Relaxed structures: ScCuO2

In ScCuO2, one Sc atom in 13 was replaced by Mn or La. All runs used one cell of 52 atoms, in which the atoms and the lattice relaxed.

Mn substituting for Sc in ScCuO2 (R-3m), 1 in 13, spin-polarized, relaxed in r2SCAN:
{"group": "R-3", "cell": {"a": 11.546, "c": 17.038}, "sites": [["Cu", "3a", 0, 0, 0], ["Cu", "18f", 0.0251, 0.5899, 0.6667], ["Cu", "18f", 0.051, 0.177, 0.3336], ["Mn", "3b", 0, 0, 0.5], ["O", "6c", 0, 0, 0.1069], ["O", "18f", 0.0252, 0.5896, 0.7736], ["O", "18f", 0.0256, 0.5907, 0.5598], ["O", "18f", 0.0496, 0.1742, 0.4402], ["O", "18f", 0.052, 0.1803, 0.2266], ["Sc", "18f", 0.0279, 0.5901, 0.1665], ["Sc", "18f", 0.0517, 0.1798, 0.8333]]}

Mn substituting for Sc in ScCuO2 (R-3m), 1 in 13, spin-polarized, relaxed in PBEsol:
{"group": "R-3", "cell": {"a": 11.49, "c": 16.941}, "sites": [["Cu", "3a", 0, 0, 0], ["Cu", "18f", 0.0243, 0.5897, 0.6667], ["Cu", "18f", 0.0508, 0.176, 0.3335], ["Mn", "3b", 0, 0, 0.5], ["O", "6c", 0, 0, 0.1069], ["O", "18f", 0.025, 0.5894, 0.7737], ["O", "18f", 0.0256, 0.591, 0.5597], ["O", "18f", 0.0491, 0.1726, 0.4403], ["O", "18f", 0.0521, 0.1805, 0.2265], ["Sc", "18f", 0.0281, 0.5901, 0.1664], ["Sc", "18f", 0.0517, 0.1798, 0.8334]]}

Mn substituting for Sc in ScCuO2 (R-3m), 1 in 13, spin-polarized, relaxed in r2SCAN+rVV10:
{"group": "R-3", "cell": {"a": 11.501, "c": 17.02}, "sites": [["Cu", "3a", 0, 0, 0], ["Cu", "18f", 0.025, 0.5899, 0.6667], ["Cu", "18f", 0.051, 0.1771, 0.3336], ["Mn", "3b", 0, 0, 0.5], ["O", "6c", 0, 0, 0.1068], ["O", "18f", 0.0252, 0.5896, 0.7735], ["O", "18f", 0.0256, 0.5908, 0.5599], ["O", "18f", 0.0495, 0.1739, 0.4401], ["O", "18f", 0.052, 0.1803, 0.2267], ["Sc", "18f", 0.028, 0.5901, 0.1665], ["Sc", "18f", 0.0517, 0.1798, 0.8333]]}

La substituting for Sc in ScCuO2 (R-3m), 1 in 13, relaxed in r2SCAN:
{"group": "R-3", "cell": {"a": 11.772, "c": 17.014}, "sites": [["Cu", "3b", 0, 0, 0.5], ["Cu", "18f", 0.028, 0.4377, 0.1664], ["Cu", "18f", 0.0557, 0.8609, 0.832], ["La", "3a", 0, 0, 0], ["O", "6c", 0, 0, 0.3928], ["O", "18f", 0.0258, 0.4397, 0.0594], ["O", "18f", 0.0275, 0.4369, 0.2733], ["O", "18f", 0.0483, 0.8722, 0.7255], ["O", "18f", 0.0589, 0.8555, 0.9385], ["Sc", "18f", 0.0178, 0.4292, 0.6674], ["Sc", "18f", 0.0497, 0.8712, 0.3336]]}

La substituting for Sc in ScCuO2 (R-3m), 1 in 13, relaxed in PBEsol:
{"group": "R-3", "cell": {"a": 11.721, "c": 16.91}, "sites": [["Cu", "3a", 0, 0, 0], ["Cu", "18f", 0.0283, 0.591, 0.6665], ["Cu", "18f", 0.0565, 0.1965, 0.332], ["La", "3b", 0, 0, 0.5], ["O", "6c", 0, 0, 0.1073], ["O", "18f", 0.0257, 0.5859, 0.5593], ["O", "18f", 0.0275, 0.5907, 0.7734], ["O", "18f", 0.0484, 0.1761, 0.2255], ["O", "18f", 0.0588, 0.203, 0.4387], ["Sc", "18f", 0.0178, 0.5886, 0.1674], ["Sc", "18f", 0.0497, 0.1785, 0.8336]]}

La substituting for Sc in ScCuO2 (R-3m), 1 in 13, relaxed in r2SCAN+rVV10:
{"group": "R-3", "cell": {"a": 11.727, "c": 16.994}, "sites": [["Cu", "3a", 0, 0, 0], ["Cu", "18f", 0.0278, 0.5902, 0.6665], ["Cu", "18f", 0.0556, 0.1945, 0.332], ["La", "3b", 0, 0, 0.5], ["O", "6c", 0, 0, 0.107], ["O", "18f", 0.0257, 0.5859, 0.5595], ["O", "18f", 0.0273, 0.5905, 0.7732], ["O", "18f", 0.0483, 0.176, 0.2256], ["O", "18f", 0.059, 0.2035, 0.4384], ["Sc", "18f", 0.0178, 0.5886, 0.1674], ["Sc", "18f", 0.0496, 0.1785, 0.8336]]}
